Relaxed structures: BaCaAu4Si4

In BaCaAu4Si4, every Au atom was replaced by Cu or Ag. Each began in the structure of BaCaAu4Si4, and the atoms and the lattice relaxed within its symmetry.

BaCaAu4Si4 (Cmmm), relaxed in rMS-RPBEl (VASP):
{"group": "Cmmm", "cell": {"a": 6.274, "b": 10.078, "c": 6.331}, "sites": [["Au", "8m", 0.25, 0.25, 0.26], ["Ba", "2a", 0, 0, 0], ["Ca", "2c", 0, 0.5, 0.5], ["Si", "4i", 0, 0.3789, 0], ["Si", "4j", 0, 0.1178, 0.5]]}

BaCaAu4Si4 (Cmmm), relaxed in LDA (SIESTA):
{"group": "Cmmm", "cell": {"a": 6.181, "b": 9.99, "c": 6.24}, "sites": [["Au", "8m", 0.25, 0.25, 0.2581], ["Ba", "2a", 0, 0, 0], ["Ca", "2c", 0, 0.5, 0.5], ["Si", "4i", 0, 0.3804, 0], ["Si", "4j", 0, 0.1168, 0.5]]}

BaCaCu4Si4 (Cmmm), relaxed in PBEsol (our DFT code):
{"group": "Cmmm", "cell": {"a": 5.843, "b": 9.846, "c": 5.917}, "sites": [["Ba", "2a", 0, 0, 0], ["Ca", "2c", 0, 0.5, 0.5], ["Cu", "8m", 0.25, 0.25, 0.2612], ["Si", "4i", 0, 0.3719, 0], ["Si", "4j", 0, 0.1231, 0.5]]}

BaCaCu4Si4 (Cmmm), relaxed in rMS-RPBEl (VASP):
{"group": "Cmmm", "cell": {"a": 5.931, "b": 9.94, "c": 5.972}, "sites": [["Ba", "2a", 0, 0, 0], ["Ca", "2c", 0, 0.5, 0.5], ["Cu", "8m", 0.25, 0.25, 0.2606], ["Si", "4i", 0, 0.373, 0], ["Si", "4j", 0, 0.123, 0.5]]}

BaCaCu4Si4 (Cmmm), relaxed in HSE06 (our DFT code):
{"group": "Cmmm", "cell": {"a": 5.965, "b": 9.909, "c": 6.004}, "sites": [["Ba", "2a", 0, 0, 0], ["Ca", "2c", 0, 0.5, 0.5], ["Cu", "8m", 0.25, 0.25, 0.2609], ["Si", "4i", 0, 0.3762, 0], ["Si", "4j", 0, 0.121, 0.5]]}

BaCaCu4Si4 (Cmmm), relaxed in LDA (SIESTA):
{"group": "Cmmm", "cell": {"a": 5.799, "b": 9.752, "c": 5.868}, "sites": [["Ba", "2a", 0, 0, 0], ["Ca", "2c", 0, 0.5, 0.5], ["Cu", "8m", 0.25, 0.25, 0.2614], ["Si", "4i", 0, 0.3722, 0], ["Si", "4j", 0, 0.1229, 0.5]]}

BaCaAg4Si4 (Cmmm), relaxed in PBEsol (our DFT code):
{"group": "Cmmm", "cell": {"a": 6.182, "b": 10.383, "c": 6.154}, "sites": [["Ag", "8m", 0.25, 0.25, 0.2563], ["Ba", "2a", 0, 0, 0], ["Ca", "2c", 0, 0.5, 0.5], ["Si", "4i", 0, 0.3863, 0], ["Si", "4j", 0, 0.1124, 0.5]]}

BaCaAg4Si4 (Cmmm), relaxed in rMS-RPBEl (VASP):
{"group": "Cmmm", "cell": {"a": 6.273, "b": 10.445, "c": 6.248}, "sites": [["Ag", "8m", 0.25, 0.25, 0.257], ["Ba", "2a", 0, 0, 0], ["Ca", "2c", 0, 0.5, 0.5], ["Si", "4i", 0, 0.3864, 0], ["Si", "4j", 0, 0.1125, 0.5]]}

BaCaAg4Si4 (Cmmm), relaxed in HSE06 (our DFT code):
{"group": "Cmmm", "cell": {"a": 6.273, "b": 10.518, "c": 6.241}, "sites": [["Ag", "8m", 0.25, 0.25, 0.2566], ["Ba", "2a", 0, 0, 0], ["Ca", "2c", 0, 0.5, 0.5], ["Si", "4i", 0, 0.389, 0], ["Si", "4j", 0, 0.1102, 0.5]]}

BaCaAg4Si4 (Cmmm), relaxed in LDA (SIESTA):
{"group": "Cmmm", "cell": {"a": 6.133, "b": 10.295, "c": 6.127}, "sites": [["Ag", "8m", 0.25, 0.25, 0.2563], ["Ba", "2a", 0, 0, 0], ["Ca", "2c", 0, 0.5, 0.5], ["Si", "4i", 0, 0.3858, 0], ["Si", "4j", 0, 0.1127, 0.5]]}

BaCaCu4Si4 (Cmmm), held on the lattice of BaCaAu4Si4, relaxed in r2SCAN (our DFT code):
{"group": "Cmmm", "cell": {"a": 6.279, "b": 10.112, "c": 6.332}, "sites": [["Ba", "2a", 0, 0, 0], ["Ca", "2c", 0, 0.5, 0.5], ["Cu", "8m", 0.25, 0.25, 0.27], ["Si", "4i", 0, 0.3719, 0], ["Si", "4j", 0, 0.1246, 0.5]]}

BaCaCu4Si4 (Cmmm), held on the lattice of BaCaAu4Si4, relaxed in PBEsol (our DFT code):
{"group": "Cmmm", "cell": {"a": 6.218, "b": 10.065, "c": 6.262}, "sites": [["Ba", "2a", 0, 0, 0], ["Ca", "2c", 0, 0.5, 0.5], ["Cu", "8m", 0.25, 0.25, 0.2659], ["Si", "4i", 0, 0.3696, 0], ["Si", "4j", 0, 0.1261, 0.5]]}

BaCaCu4Si4 (Cmmm), held on the lattice of BaCaAu4Si4, relaxed in rMS-RPBEl (VASP):
{"group": "Cmmm", "cell": {"a": 6.273, "b": 10.078, "c": 6.332}, "sites": [["Ba", "2a", 0, 0, 0], ["Ca", "2c", 0, 0.5, 0.5], ["Cu", "8m", 0.25, 0.25, 0.2703], ["Si", "4i", 0, 0.3715, 0], ["Si", "4j", 0, 0.1242, 0.5]]}

BaCaCu4Si4 (Cmmm), held on the lattice of BaCaAu4Si4, relaxed in HSE06 (our DFT code):
{"group": "Cmmm", "cell": {"a": 6.265, "b": 10.162, "c": 6.304}, "sites": [["Ba", "2a", 0, 0, 0], ["Ca", "2c", 0, 0.5, 0.5], ["Cu", "8m", 0.25, 0.25, 0.2665], ["Si", "4i", 0, 0.3777, 0], ["Si", "4j", 0, 0.1208, 0.5]]}

BaCaCu4Si4 (Cmmm), held on the lattice of BaCaAu4Si4, relaxed in LDA (SIESTA):
{"group": "Cmmm", "cell": {"a": 6.18, "b": 9.994, "c": 6.239}, "sites": [["Ba", "2a", 0, 0, 0], ["Ca", "2c", 0, 0.5, 0.5], ["Cu", "8m", 0.25, 0.25, 0.2666], ["Si", "4i", 0, 0.3689, 0], ["Si", "4j", 0, 0.1258, 0.5]]}
